Relaxed structures: GeS2

In GeS2, every S atom was replaced by O or Te. Each began in the structure of GeS2, and the atoms and the lattice relaxed within its symmetry.

GeS2 (Fdd2), relaxed in WC (GPAW):
{"group": "Fdd2", "cell": {"a": 11.008, "b": 22.588, "c": 8.03}, "sites": [["Ge", "8a", 0, 0, 0.0128], ["Ge", "16b", 0.1173, 0.1117, 0.2501], ["S", "16b", 0.0398, 0.4266, 0.3331], ["S", "16b", 0.0825, 0.3718, 0.7682], ["S", "16b", 0.0832, 0.2712, 0.4109]]}

GeS2 (Fdd2), relaxed in r2SCAN+SOC (our DFT code):
{"group": "Fdd2", "cell": {"a": 11.288, "b": 22.7, "c": 7.808}, "sites": [["Ge", "8a", 0, 0, 0.0084], ["Ge", "16b", 0.1169, 0.1127, 0.2525], ["S", "16b", 0.0447, 0.4269, 0.3288], ["S", "16b", 0.077, 0.3711, 0.7751], ["S", "16b", 0.0883, 0.273, 0.4083]]}

GeTe2 (Fdd2), relaxed in WC (GPAW):
{"group": "Fdd2", "cell": {"a": 13.304, "b": 25.276, "c": 7.467}, "sites": [["Ge", "8a", 0, 0, 0.993], ["Ge", "16b", 0.1158, 0.358, 0.5097], ["Te", "16b", 0.0415, 0.4231, 0.271], ["Te", "16b", 0.0505, 0.3685, 0.837], ["Te", "16b", 0.0776, 0.2622, 0.4046]]}

GeTe2 (Fdd2), relaxed in r2SCAN+SOC (our DFT code):
{"group": "Fdd2", "cell": {"a": 13.586, "b": 26.013, "c": 7.822}, "sites": [["Ge", "8a", 0, 0, 0.9967], ["Ge", "16b", 0.1231, 0.3618, 0.5096], ["Te", "16b", 0.0503, 0.4264, 0.2867], ["Te", "16b", 0.0576, 0.3709, 0.8214], ["Te", "16b", 0.0844, 0.2696, 0.4027]]}

GeTe2 (Fdd2), relaxed in rev-vdW-DF2 (CP2K):
{"group": "Fdd2", "cell": {"a": 13.486, "b": 25.854, "c": 7.638}, "sites": [["Ge", "8a", 0, 0, 0.997], ["Ge", "16b", 0.1161, 0.3583, 0.5083], ["Te", "16b", 0.0449, 0.425, 0.2716], ["Te", "16b", 0.0516, 0.3689, 0.8345], ["Te", "16b", 0.0756, 0.2633, 0.4059]]}
